Computed properties of LaYLu2O6 (P4/mmm)

This crystal was built from LaYAl2O6 (P4/mmm; itself made from LaAlO3 by substitution) by replacing Al by Lu.

Structure relaxed by PBEsol in our DFT code. Also run on that structure: the hybrid HSEsol (our DFT code). Relaxed separately: the machine-learned potential MACE-MPA-0 and r2SCAN (our DFT code).

Computing times, on virtual CPUs of a shared Intel Xeon (Granite Rapids) server
Method | k-points | One run
PBEsol (our DFT code) | 7×7×3 | 38 s on 1 CPU
r2SCAN (our DFT code) | 7×7×3 | 27 s on 1 CPU
HSEsol (our DFT code) | 4×4×2 | 3.3 min on 1 CPU
MACE-MPA-0 | n/a | under 1 s on 1 CPU
One run is the wall time to compute the 10-atom cell from scratch, at fixed geometry with those k-points, plus any analysis of its bands, orbitals and charges, which differs between methods.

A machine-learned potential finds that this structure, once disturbed, distorts and gains at least 470 meV per atom.

Tetragonal, P4/mmm (No. 123), with a = 4.173 Å, c = 8.345 Å
O 4i (0, 1/2, 0.245), 1a (0, 0, 0), 1b (0, 0, 1/2)
Lu 2g (0, 0, 0.248)
Y 1c (1/2, 1/2, 0)
La 1d (1/2, 1/2, 1/2)

Lu has 6 O at 2.07 to 2.10 Å.

Property | PBEsol | HSEsol | MACE-MPA-0 | r2SCAN
Band gap (eV) | 1.09 | 2.87 | n/a | 1.44
Formation energy (eV/atom) | −2.995 | n/a | −3.226 | −3.239
Volume per atom (Å³) | 14.54 | n/a | 14.89 | 14.73
Harmonic-mean electron mass (m_e) | 0.705 | n/a | n/a | 0.770
Harmonic-mean hole mass (m_e) | 0.79 | n/a | n/a | 0.91
Highest TO phonon at Γ (cm⁻¹) | 793 | n/a | 787 | 801

In PBEsol the gap is direct; the conduction edge is mainly Y d and La d. In VASP, PBEsol gives a band gap of 1.99 eV and a harmonic-mean hole mass of 0.63 m_e.

At 0 K, PBEsol finds it unstable, with imaginary vibration at the zone centre (down to 257i cm⁻¹).